Relaxed structures from a DFT study of As on Ga's site in GaP (F-43m)

They can include metastable forms, forms that only their symmetry keeps from distorting, and reference structures, such as a clean host or a free molecule. Many lattices were held, and may come from another functional.

A supercell with the defect (1 As, 31 Ga and 32 P atoms, charge +2), relaxed in r2SCAN:
64
Lattice="0 10.9335 0 -10.9335 0 0 0 0 10.9335" pbc="T T T"
Ga -5.467 -0.001 0.001
As -0.001 0 0.001
Ga -5.467 5.466 0.001
Ga -0.001 5.466 0.001
Ga -2.756 2.755 0.052
Ga -8.179 8.177 0.052
P -9.571 1.363 1.362
P -4.115 1.369 1.368
P -6.84 4.093 1.37
P -1.368 4.116 1.368
P -9.564 6.819 1.368
P -4.092 6.842 1.37
P -6.818 9.565 1.368
P -1.362 9.572 1.362
Ga -5.471 2.741 2.742
Ga -8.193 5.463 2.742
Ga -2.742 5.469 2.742
Ga -5.464 8.192 2.742
Ga -2.756 0.05 2.756
Ga -0.052 2.755 2.756
Ga -10.883 8.177 2.756
Ga -8.179 10.882 2.756
P -6.84 1.371 4.092
P -1.368 1.369 4.115
P -9.562 4.093 4.092
P -4.102 4.103 4.102
P -6.83 6.832 4.102
P -1.37 6.842 4.092
P -9.564 9.565 4.115
P -4.092 9.563 4.092
Ga -5.467 -0.001 5.467
Ga -0.001 -0.001 5.467
Ga -8.193 2.741 5.464
Ga -2.742 2.741 5.471
Ga -5.467 5.466 5.467
Ga -0.001 5.466 5.467
Ga -8.193 8.192 5.471
Ga -2.742 8.192 5.464
P -9.564 1.37 6.818
P -4.092 1.371 6.841
P -6.83 4.103 6.83
P -1.37 4.093 6.84
P -9.562 6.842 6.84
P -4.102 6.832 6.83
P -6.841 9.564 6.841
P -1.368 9.565 6.818
Ga -8.179 0.05 8.179
Ga -5.464 2.741 8.193
Ga -10.883 2.755 8.179
Ga -8.193 5.469 8.193
Ga -2.742 5.463 8.193
Ga -5.471 8.192 8.193
Ga -0.052 8.177 8.179
Ga -2.756 10.882 8.179
P -6.818 1.369 9.564
P -1.362 1.363 9.57
P -9.564 4.116 9.564
P -4.092 4.093 9.562
P -6.84 6.842 9.562
P -1.368 6.819 9.564
P -9.571 9.572 9.571
P -4.115 9.565 9.564
Ga -8.179 2.755 10.883
Ga -2.756 8.177 10.883

A supercell with the defect (1 As, 107 Ga and 108 P atoms, charge +2), relaxed in r2SCAN:
216
Lattice="0 16.4002 0 -16.4002 0 0 0 0 16.4002" pbc="T T T"
Ga -10.912 0 0
Ga -5.489 0 0
Ga -8.2 2.737 0
Ga -5.464 5.464 0.005
Ga 0 5.489 0
Ga -13.663 8.2 0
Ga -8.2 8.2 -0.001
Ga -2.737 8.2 0
Ga -10.936 10.936 0.005
Ga 0 10.911 0
Ga -8.201 13.663 0
As -0.002 16.398 0.002
Ga -2.757 2.757 0.054
Ga -13.643 13.643 0.054
P -15.038 1.362 1.358
P -9.562 1.368 1.368
P -4.121 1.368 1.37
P -12.311 4.089 1.371
P -6.836 4.102 1.366
P -1.369 4.121 1.369
P -15.032 6.838 1.368
P -9.571 6.829 1.366
P -4.102 6.836 1.366
P -12.298 9.564 1.366
P -6.831 9.57 1.367
P -1.369 9.562 1.369
P -15.032 12.279 1.37
P -9.565 12.298 1.366
P -4.091 12.309 1.373
P -12.279 15.031 1.369
P -6.838 15.032 1.369
P -1.364 15.036 1.364
Ga -8.201 0 2.737
Ga -10.927 2.732 2.732
Ga -5.483 2.747 2.747
Ga -13.668 5.473 2.732
Ga -8.202 5.469 2.735
Ga -2.747 5.483 2.747
Ga -10.931 8.198 2.735
Ga -5.47 8.201 2.735
Ga 0 8.2 2.737
Ga -13.653 10.917 2.747
Ga -8.199 10.93 2.735
Ga -2.733 10.925 2.733
Ga -10.917 13.653 2.747
Ga -5.475 13.667 2.733
Ga -2.76 0.053 2.76
Ga -0.054 2.757 2.757
Ga -16.347 13.641 2.76
Ga -13.643 16.346 2.757
P -12.312 1.371 4.088
P -6.836 1.366 4.102
P -1.37 1.368 4.121
P -15.029 4.089 4.088
P -9.569 4.099 4.099
P -4.104 4.103 4.104
P -12.301 6.831 4.099
P -6.835 6.834 4.1
P -1.366 6.836 4.102
P -15.034 9.564 4.102
P -9.566 9.565 4.1
P -4.1 9.567 4.1
P -12.297 12.296 4.104
P -6.833 12.3 4.1
P -1.373 12.309 4.091
P -15.032 15.031 4.121
P -9.565 15.034 4.102
P -4.091 15.027 4.091
Ga -5.466 0.005 5.466
Ga 0 0 5.489
Ga -13.668 2.732 5.472
Ga -8.202 2.735 5.47
Ga -2.747 2.747 5.483
Ga -10.932 5.468 5.467
Ga -5.472 5.472 5.472
Ga -0.005 5.464 5.464
Ga -13.665 8.198 5.47
Ga -8.2 8.2 5.469
Ga -2.735 8.201 5.47
Ga -16.395 10.935 5.466
Ga -10.929 10.928 5.472
Ga -5.468 10.932 5.468
Ga -13.653 13.653 5.483
Ga -8.199 13.665 5.47
Ga -2.733 13.667 5.475
Ga -10.936 16.396 5.464
P -15.032 1.368 6.837
P -9.57 1.366 6.829
P -4.102 1.366 6.836
P -12.301 4.099 6.831
P -6.835 4.1 6.835
P -1.366 4.102 6.836
P -15.034 6.83 6.829
P -9.567 6.833 6.833
P -4.1 6.834 6.835
P -12.3 9.566 6.835
P -6.834 9.566 6.834
P -1.367 9.57 6.831
P -15.034 12.298 6.836
P -9.566 12.3 6.835
P -4.1 12.3 6.833
P -12.298 15.034 6.836
P -6.831 15.034 6.831
P -1.369 15.032 6.838
Ga -13.663 0 8.2
Ga -8.2 0.001 8.2
Ga -2.737 0 8.201
Ga -10.93 2.736 8.197
Ga -5.47 2.735 8.202
Ga 0 2.737 8.2
Ga -13.664 5.471 8.197
Ga -8.2 5.469 8.2
Ga -2.735 5.469 8.202
Ga -10.931 8.2 8.2
Ga -5.469 8.2 8.2
Ga 0.001 8.2 8.2
Ga -13.665 10.931 8.202
Ga -8.2 10.932 8.2
Ga -2.735 10.93 8.199
Ga -10.931 13.665 8.202
Ga -5.47 13.665 8.199
Ga 0 13.663 8.201
P -12.297 1.367 9.563
P -6.829 1.366 9.57
P -1.368 1.368 9.562
P -15.033 4.103 9.563
P -9.565 4.1 9.565
P -4.099 4.099 9.569
P -12.3 6.835 9.565
P -6.833 6.833 9.567
P -1.366 6.829 9.571
P -15.034 9.571 9.57
P -9.567 9.567 9.567
P -4.1 9.565 9.566
P -12.301 12.301 9.569
P -6.835 12.3 9.566
P -1.366 12.298 9.565
P -15.032 15.033 9.562
P -9.571 15.034 9.571
P -4.102 15.034 9.565
Ga -10.935 0.006 10.935
Ga 0 0 10.912
Ga -13.651 2.749 10.915
Ga -8.197 2.736 10.93
Ga -2.732 2.732 10.927
Ga -16.394 5.465 10.935
Ga -10.927 5.473 10.927
Ga -5.467 5.468 10.932
Ga -13.664 8.203 10.93
Ga -8.2 8.2 10.931
Ga -2.735 8.198 10.931
Ga -10.932 10.933 10.932
Ga -5.472 10.928 10.929
Ga -0.005 10.936 10.936
Ga -13.668 13.668 10.927
Ga -8.202 13.665 10.931
Ga -2.747 13.653 10.917
Ga -5.464 16.396 10.936
P -15.029 1.371 12.277
P -9.563 1.367 12.297
P -4.088 1.371 12.312
P -12.295 4.105 12.295
P -6.831 4.099 12.301
P -1.371 4.089 12.311
P -15.033 6.837 12.297
P -9.565 6.835 12.3
P -4.099 6.831 12.301
P -12.301 9.57 12.301
P -6.835 9.566 12.3
P -1.366 9.564 12.298
P -15.029 12.312 12.312
P -9.569 12.301 12.301
P -4.104 12.296 12.297
P -12.311 15.029 12.311
P -6.836 15.034 12.298
P -1.369 15.031 12.279
Ga -13.641 0.057 13.641
Ga -16.344 2.759 13.641
Ga -0.054 13.643 13.643
Ga -2.757 16.346 13.643
Ga -8.2 0 13.663
Ga -10.915 2.749 13.651
Ga -5.472 2.732 13.668
Ga -13.651 5.485 13.651
Ga -8.197 5.471 13.664
Ga -2.732 5.473 13.668
Ga -10.93 8.203 13.664
Ga -5.47 8.198 13.665
Ga 0 8.2 13.663
Ga -13.668 10.928 13.668
Ga -8.202 10.931 13.665
Ga -2.747 10.917 13.653
Ga -10.927 13.668 13.668
Ga -5.483 13.653 13.653
P -12.277 1.371 15.029
P -6.837 1.368 15.032
P -1.358 1.362 15.038
P -15.029 4.123 15.029
P -9.563 4.103 15.033
P -4.088 4.089 15.029
P -12.297 6.837 15.033
P -6.829 6.83 15.034
P -1.368 6.838 15.032
P -15.032 9.563 15.032
P -9.57 9.571 15.034
P -4.102 9.564 15.034
P -12.312 12.312 15.029
P -6.836 12.298 15.034
P -1.37 12.279 15.032
P -15.038 15.042 15.038
P -9.562 15.033 15.032
P -4.121 15.031 15.032
Ga -13.641 2.759 16.344
Ga -2.76 13.641 16.347
Ga -10.935 5.465 16.394
Ga -5.466 10.935 16.395

A supercell with the defect (1 As, 31 Ga and 32 P atoms, charge +2), relaxed in HSE06 with r2SCAN's correction to the forces for the k-mesh:
64
Lattice="0 10.9251 0 -10.9251 0 0 0 0 10.9251" pbc="T T T"
Ga -5.463 0 0
As 0.001 0.001 -0.001
Ga -5.463 5.462 0.001
Ga 0 5.462 0
Ga -2.754 2.753 0.052
Ga -8.173 8.171 0.052
P -9.568 1.357 1.358
P -4.112 1.368 1.367
P -6.836 4.089 1.369
P -1.367 4.113 1.367
P -9.557 6.813 1.367
P -4.087 6.838 1.368
P -6.812 9.558 1.367
P -1.355 9.57 1.355
Ga -5.467 2.739 2.74
Ga -8.186 5.458 2.74
Ga -2.739 5.466 2.739
Ga -5.459 8.186 2.739
Ga -2.752 0.051 2.752
Ga -0.052 2.753 2.754
Ga -10.874 8.173 2.752
Ga -8.172 10.873 2.754
P -6.836 1.369 4.089
P -1.367 1.368 4.112
P -9.556 4.089 4.089
P -4.099 4.1 4.099
P -6.825 6.827 4.099
P -1.368 6.838 4.087
P -9.557 9.558 4.112
P -4.087 9.557 4.087
Ga 0 0 5.463
Ga -8.187 2.738 5.46
Ga -2.74 2.739 5.467
Ga -5.463 5.462 5.463
Ga -0.001 5.462 5.463
Ga -8.186 8.185 5.467
Ga -2.739 8.186 5.459
Ga -5.463 10.924 5.463
P -9.557 1.368 6.813
P -4.089 1.369 6.836
P -6.826 4.099 6.826
P -1.369 4.089 6.836
P -9.556 6.836 6.836
P -4.099 6.827 6.825
P -6.836 9.557 6.836
P -1.367 9.558 6.812
Ga -8.173 0.05 8.173
Ga -5.46 2.738 8.187
Ga -10.875 2.752 8.173
Ga -8.187 5.465 8.187
Ga -2.74 5.458 8.186
Ga -5.467 8.185 8.186
Ga -0.052 8.171 8.173
Ga -2.754 10.873 8.172
P -6.813 1.368 9.557
P -1.358 1.357 9.568
P -9.557 4.112 9.557
P -4.089 4.089 9.556
P -6.836 6.836 9.556
P -1.367 6.813 9.557
P -9.568 9.568 9.568
P -4.112 9.558 9.557
Ga -8.173 2.752 10.875
Ga -2.752 8.173 10.874

A supercell with the defect (1 As, 31 Ga and 32 P atoms, charge +2), relaxed in PBEsol with r2SCAN's correction to the forces for the k-mesh:
64
Lattice="0 10.9486 0 -10.9486 0 0 0 0 10.9486" pbc="T T T"
Ga -5.475 -0.001 0.001
As -0.001 -0.001 0.001
Ga -5.475 5.474 0
Ga -0.001 5.473 0.001
Ga -2.758 2.756 0.051
Ga -8.192 8.191 0.051
P -9.582 1.366 1.365
P -4.121 1.371 1.37
P -6.85 4.098 1.372
P -1.37 4.123 1.37
P -9.578 6.827 1.37
P -4.098 6.851 1.372
P -6.826 9.579 1.37
P -1.365 9.584 1.365
Ga -5.478 2.744 2.745
Ga -8.204 5.471 2.745
Ga -2.746 5.476 2.746
Ga -5.472 8.203 2.746
Ga -2.758 0.049 2.758
Ga -0.051 2.756 2.758
Ga -10.899 8.19 2.758
Ga -8.192 10.898 2.758
P -6.85 1.373 4.097
P -1.37 1.371 4.121
P -9.575 4.099 4.097
P -4.108 4.108 4.108
P -6.84 6.841 4.108
P -1.372 6.851 4.098
P -9.578 9.579 4.121
P -4.098 9.576 4.098
Ga -5.475 0 5.475
Ga -0.001 -0.001 5.475
Ga -8.204 2.745 5.471
Ga -2.745 2.744 5.478
Ga -5.475 5.474 5.475
Ga 0 5.474 5.475
Ga -8.204 8.203 5.478
Ga -2.746 8.203 5.472
P -9.577 1.372 6.826
P -6.84 4.109 6.84
P -4.108 6.841 6.84
P -1.37 9.579 6.826
P -4.097 1.373 6.85
P -1.372 4.098 6.85
P -9.575 6.852 6.85
P -6.85 9.577 6.85
Ga -8.192 0.05 8.192
Ga -5.471 2.745 8.204
Ga -10.899 2.757 8.192
Ga -8.204 5.477 8.204
Ga -2.745 5.471 8.204
Ga -5.478 8.203 8.204
Ga -0.051 8.191 8.192
Ga -2.758 10.898 8.192
P -6.826 1.372 9.577
P -1.365 1.367 9.582
P -9.577 4.123 9.577
P -4.097 4.098 9.575
P -1.37 6.827 9.578
P -6.85 6.852 9.575
P -9.582 9.584 9.582
P -4.121 9.579 9.578
Ga -8.192 2.757 10.899
Ga -2.758 8.191 10.899
